Relaxed structures: Ni4Cu3Al

One point defect at a time was put into Ni4Cu3Al: Ni-on-Al antisite; Ni-on-Cu antisite (site 2 of 3); Cu vacancy (site 3 of 3). The perfect cell has 32 atoms. Its lattice was held, and the atoms relaxed.

Ni4Cu3Al (Pmm2), relaxed in r2SCAN:
{"group": "Pmm2", "cell": {"a": 2.559, "b": 8.084, "c": 4.296}, "sites": [["Al", "1d", 0.5, 0.5, 0.4905], ["Cu", "1a", 0, 0, 0.9966], ["Cu", "1b", 0, 0.5, 0.9909], ["Cu", "1c", 0.5, 0, 0.4964], ["Ni", "2g", 0, 0.2537, 0.3393], ["Ni", "2h", 0.5, 0.2513, 0.8401]]}

Ni4Cu3Al (Pmm2), relaxed in PBEsol:
{"group": "Pmm2", "cell": {"a": 2.552, "b": 8.061, "c": 4.289}, "sites": [["Al", "1d", 0.5, 0.5, 0.491], ["Cu", "1a", 0, 0, 0.997], ["Cu", "1b", 0, 0.5, 0.9918], ["Cu", "1c", 0.5, 0, 0.497], ["Ni", "2g", 0, 0.2532, 0.3386], ["Ni", "2h", 0.5, 0.2512, 0.8397]]}

Ni4Cu3Al (Pmm2), relaxed in r2SCAN+rVV10:
{"group": "Pmm2", "cell": {"a": 2.549, "b": 8.059, "c": 4.282}, "sites": [["Al", "1d", 0.5, 0.5, 0.4907], ["Cu", "1a", 0, 0, 0.9965], ["Cu", "1b", 0, 0.5, 0.9912], ["Cu", "1c", 0.5, 0, 0.4965], ["Ni", "2g", 0, 0.2533, 0.3391], ["Ni", "2h", 0.5, 0.2511, 0.8401]]}

A neutral Ni-on-Al antisite in Ni4Cu3Al (Pmm2), 32-atom cell, relaxed in r2SCAN:
{"group": "Amm2", "cell": {"a": 8.084, "b": 10.237, "c": 8.593}, "sites": [["Al", "2b", 0.5, 0, 0.3777], ["Al", "4e", 0.5, 0.2396, 0.8777], ["Cu", "2a", 0, 0, 0.378], ["Cu", "2a", 0, 0, 0.8771], ["Cu", "4d", 0, 0.1246, 0.6272], ["Cu", "4d", 0, 0.1254, 0.1284], ["Cu", "4d", 0, 0.2499, 0.378], ["Cu", "4e", 0.5, 0.1232, 0.128], ["Cu", "4e", 0.5, 0.1236, 0.6271], ["Ni", "2b", 0.5, 0, 0.8764], ["Ni", "4c", 0.2507, 0, 0.2061], ["Ni", "4c", 0.2508, 0, 0.7068], ["Ni", "8f", 0.2501, 0.1232, 0.9562], ["Ni", "8f", 0.2517, 0.2498, 0.2048], ["Ni", "8f", 0.2552, 0.126, 0.4553]]}

A neutral Ni-on-Al antisite in Ni4Cu3Al (Pmm2), 32-atom cell, relaxed in PBEsol:
{"group": "Amm2", "cell": {"a": 8.061, "b": 10.209, "c": 8.578}, "sites": [["Al", "2b", 0.5, 0, 0.3777], ["Al", "4e", 0.5, 0.2394, 0.8775], ["Cu", "2a", 0, 0, 0.3778], ["Cu", "2a", 0, 0, 0.8768], ["Cu", "4d", 0, 0.1246, 0.627], ["Cu", "4d", 0, 0.1253, 0.1282], ["Cu", "4d", 0, 0.25, 0.3776], ["Cu", "4e", 0.5, 0.1231, 0.1278], ["Cu", "4e", 0.5, 0.1237, 0.6268], ["Ni", "2b", 0.5, 0, 0.8762], ["Ni", "4c", 0.2506, 0, 0.2064], ["Ni", "4c", 0.2509, 0, 0.7069], ["Ni", "8f", 0.2498, 0.1231, 0.9565], ["Ni", "8f", 0.2515, 0.2497, 0.2049], ["Ni", "8f", 0.2546, 0.126, 0.4557]]}

A neutral Ni-on-Al antisite in Ni4Cu3Al (Pmm2), 32-atom cell, relaxed in r2SCAN+rVV10:
{"group": "Amm2", "cell": {"a": 8.059, "b": 10.197, "c": 8.564}, "sites": [["Al", "2b", 0.5, 0, 0.3777], ["Al", "4e", 0.5, 0.2398, 0.8777], ["Cu", "2a", 0, 0, 0.3779], ["Cu", "2a", 0, 0, 0.8771], ["Cu", "4d", 0, 0.1246, 0.6272], ["Cu", "4d", 0, 0.1254, 0.1283], ["Cu", "4d", 0, 0.2499, 0.3779], ["Cu", "4e", 0.5, 0.1232, 0.128], ["Cu", "4e", 0.5, 0.1237, 0.6271], ["Ni", "2b", 0.5, 0, 0.8764], ["Ni", "4c", 0.2506, 0, 0.2061], ["Ni", "4c", 0.2507, 0, 0.7068], ["Ni", "8f", 0.25, 0.1232, 0.9563], ["Ni", "8f", 0.2515, 0.2498, 0.2048], ["Ni", "8f", 0.2548, 0.1259, 0.4555]]}

A neutral Ni-on-Cu antisite (site 2 of 3) in Ni4Cu3Al (Pmm2), 32-atom cell, relaxed in r2SCAN:
{"group": "Amm2", "cell": {"a": 8.084, "b": 10.237, "c": 8.593}, "sites": [["Al", "4e", 0.5, 0.1242, 0.2511], ["Al", "4e", 0.5, 0.1243, 0.7598], ["Cu", "2a", 0, 0, 0.0018], ["Cu", "2a", 0, 0, 0.5014], ["Cu", "2b", 0.5, 0, 0.505], ["Cu", "4d", 0, 0.125, 0.7519], ["Cu", "4d", 0, 0.1251, 0.2511], ["Cu", "4d", 0, 0.2494, 0.5016], ["Cu", "4e", 0.5, 0.2486, 0.5051], ["Ni", "2b", 0.5, 0, 0.0064], ["Ni", "4c", 0.2529, 0, 0.8313], ["Ni", "4c", 0.2536, 0, 0.3301], ["Ni", "8f", 0.2512, 0.1247, 0.0781], ["Ni", "8f", 0.2516, 0.1248, 0.5806], ["Ni", "8f", 0.2538, 0.2491, 0.33]]}

A neutral Ni-on-Cu antisite (site 2 of 3) in Ni4Cu3Al (Pmm2), 32-atom cell, relaxed in PBEsol:
{"group": "Amm2", "cell": {"a": 8.061, "b": 10.209, "c": 8.578}, "sites": [["Al", "4e", 0.5, 0.1242, 0.2509], ["Al", "4e", 0.5, 0.1243, 0.7593], ["Cu", "2a", 0, 0, 0.0017], ["Cu", "2a", 0, 0, 0.5014], ["Cu", "2b", 0.5, 0, 0.5045], ["Cu", "4d", 0, 0.125, 0.7518], ["Cu", "4d", 0, 0.1251, 0.2509], ["Cu", "4d", 0, 0.2494, 0.5015], ["Cu", "4e", 0.5, 0.2487, 0.5046], ["Ni", "2b", 0.5, 0, 0.0058], ["Ni", "4c", 0.2525, 0, 0.8315], ["Ni", "4c", 0.2531, 0, 0.3305], ["Ni", "8f", 0.2511, 0.1247, 0.0784], ["Ni", "8f", 0.2515, 0.1248, 0.5807], ["Ni", "8f", 0.2533, 0.2491, 0.3303]]}

A neutral Ni-on-Cu antisite (site 2 of 3) in Ni4Cu3Al (Pmm2), 32-atom cell, relaxed in r2SCAN+rVV10:
{"group": "Amm2", "cell": {"a": 8.059, "b": 10.197, "c": 8.564}, "sites": [["Al", "4e", 0.5, 0.1242, 0.2512], ["Al", "4e", 0.5, 0.1243, 0.7596], ["Cu", "2a", 0, 0, 0.0018], ["Cu", "2a", 0, 0, 0.5015], ["Cu", "2b", 0.5, 0, 0.5049], ["Cu", "4d", 0, 0.125, 0.7519], ["Cu", "4d", 0, 0.1251, 0.2511], ["Cu", "4d", 0, 0.2494, 0.5017], ["Cu", "4e", 0.5, 0.2486, 0.505], ["Ni", "2b", 0.5, 0, 0.0063], ["Ni", "4c", 0.2526, 0, 0.8313], ["Ni", "4c", 0.2533, 0, 0.3302], ["Ni", "8f", 0.251, 0.1247, 0.0782], ["Ni", "8f", 0.2514, 0.1248, 0.5805], ["Ni", "8f", 0.2535, 0.2491, 0.3301]]}

A neutral Cu vacancy (site 3 of 3) in Ni4Cu3Al (Pmm2), 32-atom cell, relaxed in r2SCAN:
{"group": "Amm2", "cell": {"a": 8.084, "b": 10.237, "c": 8.593}, "sites": [["Al", "2b", 0.5, 0, 0.3802], ["Al", "2b", 0.5, 0, 0.8803], ["Al", "4e", 0.5, 0.25, 0.3805], ["Cu", "2a", 0, 0, 0.3766], ["Cu", "4d", 0, 0.1234, 0.1225], ["Cu", "4d", 0, 0.1235, 0.631], ["Cu", "4d", 0, 0.2499, 0.3768], ["Cu", "4e", 0.5, 0.125, 0.1297], ["Cu", "4e", 0.5, 0.1252, 0.6306], ["Ni", "4c", 0.2503, 0, 0.7065], ["Ni", "4c", 0.2507, 0, 0.2034], ["Ni", "8f", 0.25, 0.2499, 0.205], ["Ni", "8f", 0.2522, 0.1241, 0.9532], ["Ni", "8f", 0.2531, 0.1249, 0.4562]]}

A neutral Cu vacancy (site 3 of 3) in Ni4Cu3Al (Pmm2), 32-atom cell, relaxed in PBEsol:
{"group": "Amm2", "cell": {"a": 8.061, "b": 10.209, "c": 8.578}, "sites": [["Al", "2b", 0.5, 0, 0.3799], ["Al", "2b", 0.5, 0, 0.8801], ["Al", "4e", 0.5, 0.25, 0.3802], ["Cu", "2a", 0, 0, 0.3765], ["Cu", "4d", 0, 0.1233, 0.1224], ["Cu", "4d", 0, 0.1235, 0.631], ["Cu", "4d", 0, 0.2499, 0.3766], ["Cu", "4e", 0.5, 0.125, 0.1292], ["Cu", "4e", 0.5, 0.1251, 0.6302], ["Ni", "4c", 0.2499, 0, 0.7068], ["Ni", "4c", 0.2506, 0, 0.2036], ["Ni", "8f", 0.2499, 0.2499, 0.2051], ["Ni", "8f", 0.2514, 0.124, 0.9534], ["Ni", "8f", 0.2526, 0.1249, 0.4565]]}

A neutral Cu vacancy (site 3 of 3) in Ni4Cu3Al (Pmm2), 32-atom cell, relaxed in r2SCAN+rVV10:
{"group": "Amm2", "cell": {"a": 8.059, "b": 10.197, "c": 8.564}, "sites": [["Al", "2b", 0.5, 0, 0.3801], ["Al", "2b", 0.5, 0, 0.8803], ["Al", "4e", 0.5, 0.25, 0.3804], ["Cu", "2a", 0, 0, 0.3766], ["Cu", "4d", 0, 0.1232, 0.1223], ["Cu", "4d", 0, 0.1234, 0.6313], ["Cu", "4d", 0, 0.2499, 0.3768], ["Cu", "4e", 0.5, 0.125, 0.1295], ["Cu", "4e", 0.5, 0.1251, 0.6306], ["Ni", "4c", 0.2498, 0, 0.7066], ["Ni", "4c", 0.2506, 0, 0.2035], ["Ni", "8f", 0.2499, 0.2498, 0.2049], ["Ni", "8f", 0.2516, 0.124, 0.9532], ["Ni", "8f", 0.2527, 0.1249, 0.4563]]}
